Crystal record: Mn2CrSiS6 (R3)

Mn2CrSiS6 was built from Mn2CrGeS6 (R3) by replacing Ge by Si.

The geometry is from r2SCAN (our DFT code, 500 eV cutoff) under symmetry constraints. Single-point runs followed with the hybrid HSE06 (our DFT code). Values from PBEsol (our DFT code) follow a separate relaxation.

Computing times, on virtual CPUs of a shared AMD EPYC server
Method | k-points | One run
r2SCAN (our DFT code) | 6×6×6 | 2.8 min on 1 CPU
r2SCAN (VASP) | 6×6×6 | not given
PBEsol (our DFT code) | 6×6×6 | 88 s on 1 CPU
HISS (our DFT code) | 4×4×4 | 3.2 min on 2 CPUs
HSE06 (our DFT code) | 6×6×6 | 6.2 min on 8 CPUs
PBEsol+DMFT (w2dynamics) | 8×8×8 | not given
One run is the wall time to compute the 10-atom cell from scratch, at fixed geometry with those k-points, plus any analysis of its bands, orbitals and charges, which differs between methods. DMFT's k-points and times are for primitive cells, which can have fewer atoms, and one run covers its bands and all the iterations of its loop.

r2SCAN tends to overstate a metal's moments. The formation energy's elemental references include antiferromagnetic fcc Mn and the S8 molecule. HSE06 tends to make a metal's bands too wide and its moments too large, so a GGA is often nearer to measurement. The density of states is a broadened average over interpolated bands, and can be 20% or more from the value at the Fermi level itself. Bulk Mn2CrSiS6 was computed with parallel spins. At its relaxed geometry under PBEsol, the lower of two antiparallel starts ends within 15 meV per magnetic atom, so the true order is left open. That test may not hold for r2SCAN, which finds much larger moments.

The crystal is trigonal (R3). Its primitive cell in POSCAR format:
Mn2CrSiS6
1.0
-5.4702 3.0475 1.7595
-5.4702 0 -3.5189
-5.4702 -3.0475 1.7595
S Cr Mn Si
6 1 2 1
Direct
0.5984 0.2011 0.9117
0.2011 0.9117 0.5984
0.9117 0.5984 0.2011
0.7107 0.0825 0.431
0.0825 0.431 0.7107
0.431 0.7107 0.0825
0.3093 0.3093 0.3093
0.007 0.007 0.007
0.503 0.503 0.503
0.8109 0.8109 0.8109

Property | r2SCAN | HSE06 | PBEsol
Formation energy (eV/atom) | −0.812 | n/a | −0.626
Spin moment per atom (μB) | 1.20 | 1.20 | 0.60
Volume per atom (Å³) | 17.60 | n/a | 14.98
Density of states at E_F (states/eV per atom) | 0.30 | 0.21 | 0.43

It has no band gap in r2SCAN, and the states at the Fermi level are mainly S p and Mn d. It has none in HSE06 either. Dynamical mean-field theory (PBEsol+DMFT in w2dynamics; U = 4.5 eV and J = 0.7 eV on Cr d; U = 6 eV and J = 0.76 eV on Mn d; a static U of 3 eV on S p) describes the paramagnet at 600 K. Such results depend on U and J, and some true Mott insulators stay metals. The paramagnet is a bad metal, in which d electrons of Cr and Mn scatter too strongly to form quasiparticles, so it has no mass enhancement. It has unscreened d moments of up to 4.1 μB.

At 0 K, the machine-learned potential SevenNet-0 finds no imaginary vibration in a supercell of 80 atoms.